Relaxed structures: Ta2WMoS8

One point defect at a time was put into Ta2WMoS8: S vacancy (next to 1 Mo and 2 Ta); Ta vacancy (site 1 of 2); Ta vacancy (site 2 of 2). The perfect cell has 24 atoms. Its lattice was held, and the atoms relaxed.

Ta2WMoS8 (Pmm2), relaxed in PBE+D3(BJ) (GPAW):
{"group": "Pmm2", "cell": {"a": 3.233, "b": 11.967, "c": 5.61}, "sites": [["Mo", "1c", 0.5, 0, 0.1658], ["S", "2g", 0, 0.1294, 0.3286], ["S", "2g", 0, 0.3705, 0.6715], ["S", "2h", 0.5, 0.131, 0.8372], ["S", "2h", 0.5, 0.3683, 0.1628], ["Ta", "1a", 0, 0, 0.6678], ["Ta", "1b", 0, 0.5, 0.3308], ["W", "1d", 0.5, 0.5, 0.8356]]}

Ta2WMoS8 (Pmm2), relaxed in optB88-vdW (CP2K):
{"group": "Pmm2", "cell": {"a": 3.268, "b": 12.266, "c": 5.671}, "sites": [["Mo", "1a", 0, 0, 0.1658], ["S", "2g", 0, 0.1277, 0.8353], ["S", "2g", 0, 0.3719, 0.1635], ["S", "2h", 0.5, 0.1265, 0.3301], ["S", "2h", 0.5, 0.3738, 0.671], ["Ta", "1c", 0.5, 0, 0.6678], ["Ta", "1d", 0.5, 0.5, 0.3306], ["W", "1b", 0, 0.5, 0.8358]]}

A neutral S vacancy (next to 1 Mo and 2 Ta) in Ta2WMoS8 (Pmm2), 24-atom cell, relaxed in r2SCAN+D3(BJ) (VASP):
23
Lattice="-6.507 0 0 3.2535 0 5.6465 0 12.2136 0" pbc="T T T"
S -1.627 1.53 0.9
W -4.88 6.104 0.94
W -1.627 6.102 0.927
S -4.88 10.587 0.918
S -1.627 10.686 0.949
Ta -3.34 0.004 1.812
Ta 0.086 0.004 1.812
S -3.251 4.571 1.869
S -0.002 4.571 1.869
S -3.25 7.63 1.871
S -0.004 7.63 1.871
S -3.235 1.526 3.773
S -0.019 1.526 3.773
Ta -3.262 6.102 3.802
Ta 0.009 6.102 3.802
S -3.206 10.712 3.765
S -0.048 10.712 3.765
Mo 1.627 0 4.668
S -1.627 4.543 4.74
S 1.627 4.53 4.739
S -1.627 7.655 4.737
S 1.627 7.668 4.736
Mo -1.627 0.043 4.799

A neutral S vacancy (next to 1 Mo and 2 Ta) in Ta2WMoS8 (Pmm2), 24-atom cell, relaxed in PBE+D3(BJ) (GPAW):
23
Lattice="-6.4659 0 0 3.233 0 5.6099 0 11.9671 0" pbc="T T T"
S -1.616 1.548 0.888
W -4.849 5.983 0.936
W -1.616 5.983 0.933
S -4.849 10.348 0.906
S -1.616 10.423 0.938
Ta -3.302 0.009 1.81
Ta 0.069 0.009 1.81
S -3.233 4.431 1.858
S 0 4.431 1.858
S -3.232 7.529 1.859
S -0.001 7.529 1.859
S -3.187 10.449 3.738
S -0.046 10.449 3.738
S -3.217 1.538 3.75
S -0.016 1.538 3.75
Ta -3.235 5.981 3.771
Ta 0.002 5.981 3.771
Mo 1.616 11.961 4.643
Mo -1.616 0.037 4.741
S -1.616 4.404 4.713
S 1.616 4.399 4.713
S -1.616 7.554 4.711
S 1.616 7.559 4.71

A neutral S vacancy (next to 1 Mo and 2 Ta) in Ta2WMoS8 (Pmm2), 24-atom cell, relaxed in optB88-vdW (CP2K):
23
Lattice="-6.5367 0 0 3.2684 0 5.6707 0 12.2661 0" pbc="T T T"
S -1.634 1.543 0.91
W -4.903 6.132 0.947
W -1.634 6.133 0.943
S -4.903 10.659 0.923
S -1.634 10.712 0.957
Ta -3.329 12.262 1.841
Ta 0.061 12.262 1.841
S -3.268 4.583 1.88
S -0.001 4.583 1.88
S -3.268 7.679 1.881
S 0 7.679 1.881
S -3.258 1.544 3.779
S -0.011 1.544 3.779
Ta -3.271 6.132 3.811
Ta 0.003 6.132 3.811
S -3.228 10.733 3.776
S -0.041 10.733 3.776
Mo 1.634 12.255 4.693
Mo -1.634 0.036 4.78
S -1.634 4.559 4.759
S 1.634 4.556 4.759
S -1.634 7.701 4.758
S 1.634 7.705 4.757

A neutral Ta vacancy (site 1 of 2) in Ta2WMoS8 (Pmm2), 24-atom cell, relaxed in r2SCAN+D3(BJ) (VASP):
{"group": "Amm2", "cell": {"a": 12.214, "b": 6.507, "c": 11.293}, "sites": [["Mo", "4d", 0, 0.2497, 0.9164], ["S", "4c", 0.125, 0, 0.834], ["S", "4c", 0.1254, 0, 0.334], ["S", "4c", 0.3752, 0, 0.164], ["S", "4c", 0.3777, 0, 0.6629], ["S", "8f", 0.1273, 0.2499, 0.5806], ["S", "8f", 0.3707, 0.2421, 0.9233], ["Ta", "2a", 0, 0, 0.1645], ["Ta", "2a", 0, 0, 0.6635], ["Ta", "2b", 0.5, 0, 0.8431], ["W", "4e", 0.5, 0.2355, 0.0782]]}

A neutral Ta vacancy (site 1 of 2) in Ta2WMoS8 (Pmm2), 24-atom cell, relaxed in PBE+D3(BJ) (GPAW):
{"group": "Amm2", "cell": {"a": 11.967, "b": 6.466, "c": 11.22}, "sites": [["Mo", "4d", 0, 0.2499, 0.9157], ["S", "4c", 0.129, 0, 0.8337], ["S", "4c", 0.1294, 0, 0.3339], ["S", "4c", 0.3723, 0, 0.1655], ["S", "4c", 0.3734, 0, 0.6634], ["S", "8f", 0.1312, 0.2499, 0.5799], ["S", "8f", 0.3672, 0.2441, 0.9229], ["Ta", "2a", 0, 0, 0.1646], ["Ta", "2a", 0, 0, 0.6638], ["Ta", "2b", 0.5, 0, 0.8421], ["W", "4e", 0.5, 0.2385, 0.0795]]}

A neutral Ta vacancy (site 1 of 2) in Ta2WMoS8 (Pmm2), 24-atom cell, relaxed in optB88-vdW (CP2K):
{"group": "Amm2", "cell": {"a": 12.266, "b": 6.537, "c": 11.341}, "sites": [["Mo", "4d", 0, 0.2497, 0.916], ["S", "4c", 0.1264, 0, 0.8334], ["S", "4c", 0.1265, 0, 0.3336], ["S", "4c", 0.3747, 0, 0.1639], ["S", "4c", 0.3766, 0, 0.6634], ["S", "8f", 0.1278, 0.2499, 0.5812], ["S", "8f", 0.3708, 0.2428, 0.9225], ["Ta", "2a", 0, 0, 0.1649], ["Ta", "2a", 0, 0, 0.6645], ["Ta", "2b", 0.5, 0, 0.8423], ["W", "4e", 0.5, 0.2372, 0.0791]]}

A neutral Ta vacancy (site 2 of 2) in Ta2WMoS8 (Pmm2), 24-atom cell, relaxed in r2SCAN+D3(BJ) (VASP):
{"group": "Amm2", "cell": {"a": 12.214, "b": 6.507, "c": 11.293}, "sites": [["Mo", "4d", 0, 0.2376, 0.4201], ["S", "4c", 0.1232, 0, 0.8368], ["S", "4c", 0.1242, 0, 0.3372], ["S", "4c", 0.3745, 0, 0.1656], ["S", "4c", 0.3748, 0, 0.6657], ["S", "8f", 0.1288, 0.2408, 0.577], ["S", "8f", 0.3722, 0.25, 0.9195], ["Ta", "2a", 0, 0, 0.6588], ["Ta", "2b", 0.5, 0, 0.3361], ["Ta", "2b", 0.5, 0, 0.8368], ["W", "4e", 0.5, 0.2499, 0.5828]]}

A neutral Ta vacancy (site 2 of 2) in Ta2WMoS8 (Pmm2), 24-atom cell, relaxed in PBE+D3(BJ) (GPAW):
{"group": "Amm2", "cell": {"a": 11.967, "b": 6.466, "c": 11.22}, "sites": [["Mo", "4d", 0, 0.2402, 0.4189], ["S", "4c", 0.1272, 0, 0.3358], ["S", "4c", 0.1273, 0, 0.8365], ["S", "4c", 0.3703, 0, 0.1659], ["S", "4c", 0.3707, 0, 0.666], ["S", "8f", 0.1321, 0.2431, 0.5771], ["S", "8f", 0.3683, 0.2499, 0.9201], ["Ta", "2a", 0, 0, 0.6596], ["Ta", "2b", 0.5, 0, 0.3358], ["Ta", "2b", 0.5, 0, 0.8365], ["W", "4e", 0.5, 0.25, 0.5836]]}

A neutral Ta vacancy (site 2 of 2) in Ta2WMoS8 (Pmm2), 24-atom cell, relaxed in optB88-vdW (CP2K):
{"group": "Amm2", "cell": {"a": 12.266, "b": 6.537, "c": 11.341}, "sites": [["Mo", "4d", 0, 0.2393, 0.4189], ["S", "4c", 0.1246, 0, 0.836], ["S", "4c", 0.1254, 0, 0.3367], ["S", "4c", 0.3737, 0, 0.1657], ["S", "4c", 0.3739, 0, 0.6659], ["S", "8f", 0.1287, 0.2417, 0.5781], ["S", "8f", 0.3718, 0.2499, 0.9193], ["Ta", "2a", 0, 0, 0.6598], ["Ta", "2b", 0.5, 0, 0.3357], ["Ta", "2b", 0.5, 0, 0.8361], ["W", "4e", 0.5, 0.2498, 0.5832]]}
